Relaxed structures: Sc2LuAlO6

A uniaxial stress strained Sc2LuAlO6 along [0001]. Positive strain is tensile. Indices refer to the conventional cell of the ordered crystal (P-6m2). The atoms and the rest of the lattice relaxed, so that the only stress is the imposed one.

Sc2LuAlO6 (P-6m2), -3% uniaxial strain along [0001], relaxed in PBEsol (VASP):
{"group": "P-6m2", "cell": {"a": 3.451, "c": 11.381}, "sites": [["Al", "1a", 0, 0, 0], ["Lu", "1d", "1/3", "2/3", 0.5], ["O", "1e", "2/3", "1/3", 0], ["O", "1f", "2/3", "1/3", 0.5], ["O", "2g", 0, 0, 0.1556], ["O", "2h", "1/3", "2/3", 0.3092], ["Sc", "2i", "2/3", "1/3", 0.2291]]}

Sc2LuAlO6 (P-6m2), -1.5% uniaxial strain along [0001], relaxed in PBEsol (VASP):
{"group": "P-6m2", "cell": {"a": 3.436, "c": 11.557}, "sites": [["Al", "1a", 0, 0, 0], ["Lu", "1d", "1/3", "2/3", 0.5], ["O", "1e", "2/3", "1/3", 0], ["O", "1f", "2/3", "1/3", 0.5], ["O", "2g", 0, 0, 0.1546], ["O", "2h", "1/3", "2/3", 0.3104], ["Sc", "2i", "2/3", "1/3", 0.2293]]}

Sc2LuAlO6 (P-6m2), +1.5% uniaxial strain along [0001], relaxed in PBEsol (VASP):
{"group": "P-6m2", "cell": {"a": 3.41, "c": 11.909}, "sites": [["Al", "1a", 0, 0, 0], ["Lu", "1d", "1/3", "2/3", 0.5], ["O", "1e", "2/3", "1/3", 0], ["O", "1f", "2/3", "1/3", 0.5], ["O", "2g", 0, 0, 0.153], ["O", "2h", "1/3", "2/3", 0.3123], ["Sc", "2i", "2/3", "1/3", 0.2298]]}

Sc2LuAlO6 (P-6m2), +3% uniaxial strain along [0001], relaxed in PBEsol (VASP):
{"group": "P-6m2", "cell": {"a": 3.399, "c": 12.085}, "sites": [["Al", "1a", 0, 0, 0], ["Lu", "1d", "1/3", "2/3", 0.5], ["O", "1e", "2/3", "1/3", 0], ["O", "1f", "2/3", "1/3", 0.5], ["O", "2g", 0, 0, 0.1523], ["O", "2h", "1/3", "2/3", 0.313], ["Sc", "2i", "2/3", "1/3", 0.23]]}

Sc2LuAlO6 (P-6m2), +3% uniaxial strain along [0001], other dimensions held, relaxed in PBEsol (VASP):
{"group": "P-6m2", "cell": {"a": 3.422, "c": 12.085}, "sites": [["Al", "1a", 0, 0, 0], ["Lu", "1d", "1/3", "2/3", 0.5], ["O", "1e", "2/3", "1/3", 0], ["O", "1f", "2/3", "1/3", 0.5], ["O", "2g", 0, 0, 0.1522], ["O", "2h", "1/3", "2/3", 0.3124], ["Sc", "2i", "2/3", "1/3", 0.2295]]}
